Relaxed structures: Y5InSe4

One point defect at a time was put into Y5InSe4: In-on-Y antisite (next to 2 In and 4 Se); Y vacancy (next to 1 In and 5 Se); Y interstitial. The perfect cell has 30 atoms. Its lattice was held, and the atoms relaxed.

A neutral In-on-Y antisite (next to 2 In and 4 Se) in Y5InSe4 (I4/m), 30-atom cell, relaxed in r2SCAN:
{"group": "I4/m", "cell": {"a": 9.287, "c": 17.577}, "sites": [["In", "2a", 0, 0, 0], ["In", "2b", 0, 0, 0.5], ["In", "4e", 0, 0, 0.1588], ["Se", "8h", 0.1013, 0.6799, 0], ["Se", "16i", 0.102, 0.7001, 0.3324], ["Y", "4e", 0, 0, 0.3297], ["Y", "8h", 0.1117, 0.7027, 0.5], ["Y", "16i", 0.1006, 0.6932, 0.1662]]}

A neutral In-on-Y antisite (next to 2 In and 4 Se) in Y5InSe4 (I4/m), 30-atom cell, relaxed in PBEsol:
{"group": "I4/m", "cell": {"a": 9.151, "c": 17.344}, "sites": [["In", "2a", 0, 0, 0], ["In", "2b", 0, 0, 0.5], ["In", "4e", 0, 0, 0.1594], ["Se", "8h", 0.1017, 0.6821, 0], ["Se", "16i", 0.1034, 0.7013, 0.3326], ["Y", "4e", 0, 0, 0.3296], ["Y", "8h", 0.1121, 0.6997, 0.5], ["Y", "16i", 0.1008, 0.6898, 0.1663]]}

A neutral Y vacancy (next to 1 In and 5 Se) in Y5InSe4 (I4/m), 30-atom cell, relaxed in r2SCAN:
29
Lattice="0 9.2866 0 9.2866 0 0 -4.6433 -4.6433 -8.7887" pbc="T T T"
Y 5.609 -1.837 -5.89
Y 0.003 -0.01 -5.86
Y 3.721 1.854 -5.868
Se 0.926 2.812 -5.852
Y -1.833 3.755 -5.887
In 4.64 4.662 -5.86
Y 1.817 5.589 -5.913
Se -0.93 -2.803 -5.816
Se 2.822 -0.926 -5.85
Se -2.8 0.949 -5.844
Se 3.713 1.84 -2.973
Y 2.81 -0.889 -2.902
In -0.003 0.019 -2.929
Y 6.46 0.946 -2.876
Y 0.966 2.807 -2.899
Se 7.465 3.718 -2.939
Y 4.647 4.633 -2.928
Se 1.843 5.593 -2.945
Y -0.923 6.497 -2.921
Se 5.569 7.455 -2.937
Y 0.034 0.043 0
Se 6.509 0.876 0
Se 0.911 2.845 0
Y 7.44 3.696 0
In 4.59 4.479 0
Y 1.828 5.588 0
Se 8.346 6.489 0
Y 5.529 7.398 0
Se 2.804 8.343 0

A neutral Y vacancy (next to 1 In and 5 Se) in Y5InSe4 (I4/m), 30-atom cell, relaxed in PBEsol:
29
Lattice="0 9.1509 0 9.1509 0 0 -4.5755 -4.5755 -8.6721" pbc="T T T"
Se -0.93 -2.747 -5.774
Y 5.522 -1.766 -5.802
Se 2.766 -0.92 -5.774
Y 0.005 -0.005 -5.771
Se -2.747 0.949 -5.767
Y 3.659 1.791 -5.787
Se 0.924 2.757 -5.777
Y -1.772 3.686 -5.804
In 4.571 4.595 -5.785
Y 1.758 5.516 -5.827
Y 2.803 -0.89 -2.869
In -0.004 0.019 -2.887
Se 3.646 1.828 -2.898
Y 0.947 2.81 -2.87
Se 7.341 3.656 -2.898
Y 4.581 4.57 -2.901
Se 1.829 5.525 -2.906
Y -0.917 6.366 -2.885
Se 5.499 7.332 -2.895
Y 6.334 0.94 -2.846
Y 0.022 0.04 0
Se 6.381 0.875 0
Se 0.968 2.78 0
Y 7.396 3.619 0
In 4.509 4.342 0
Y 1.761 5.534 0
Se 8.21 6.403 0
Y 5.453 7.301 0
Se 2.765 8.255 0

A neutral Y interstitial in Y5InSe4 (I4/m), 30-atom cell, relaxed in r2SCAN:
31
Lattice="0 9.2866 0 9.2866 0 0 -4.6433 -4.6433 -8.7887" pbc="T T T"
Se 1.775 -3.688 -8.786
In 0.066 0.085 -8.761
Y -2.838 0.925 -8.784
Y -0.974 -2.759 -8.674
Y 2.594 1.929 -6.928
Se -1.041 -2.831 -5.912
Y 5.477 -2.046 -5.929
Se 2.86 -0.91 -5.929
Se -2.498 0.73 -5.919
Se 0.45 3.003 -5.858
Y -2.121 3.759 -5.87
In 4.322 4.333 -5.879
Y 1.71 5.663 -5.892
Y 0.069 -0.137 -5.822
Y 4.398 1.393 -5.064
Y -0.944 6.441 -3.15
Se 5.564 7.435 -3.063
Y 1.004 2.75 -3.045
Se 7.448 3.694 -2.967
Se 1.828 5.529 -2.966
Y 2.792 -1.007 -2.939
In 0.041 -0.034 -2.942
Y 6.58 0.924 -2.851
Y 4.617 4.654 -2.925
Se 3.714 1.83 -2.568
Se 8.397 6.454 -0.476
Y 5.3 7.627 -0.269
Se 0.907 2.793 -0.053
Y 7.463 3.637 -0.112
Y 9.206 -0.003 -0.037
Se 2.625 8.393 -0.008

A neutral Y interstitial in Y5InSe4 (I4/m), 30-atom cell, relaxed in PBEsol:
31
Lattice="0 9.1509 0 9.1509 0 0 -4.5755 -4.5755 -8.6721" pbc="T T T"
Se 1.749 -3.61 -8.66
Y -0.976 -2.761 -8.561
In 0.029 0.088 -8.641
Y -2.879 0.938 -8.645
Y 2.594 1.864 -6.824
Y 5.414 -1.98 -5.85
Se -1.03 -2.778 -5.844
Se 2.815 -0.919 -5.844
Se -2.428 0.727 -5.817
Se 0.445 2.916 -5.815
Y -2.076 3.713 -5.801
In 4.246 4.268 -5.793
Y 1.65 5.568 -5.816
Y 0.091 -0.147 -5.744
Y 4.341 1.355 -5.009
Y -0.922 6.3 -3.132
Y 1.002 2.741 -3.02
Se 5.514 7.307 -3.011
Y 2.81 -0.993 -2.887
In 0.06 -0.043 -2.895
Se 7.339 3.62 -2.94
Y 4.554 4.587 -2.884
Se 1.817 5.462 -2.915
Y 6.47 0.9 -2.795
Se 3.67 1.815 -2.543
Se 8.203 6.414 -0.502
Y 5.229 7.544 -0.24
Se 0.896 2.754 -0.064
Y 7.368 3.597 -0.12
Y 9.053 0.022 -0.025
Se 2.562 8.268 -0.009
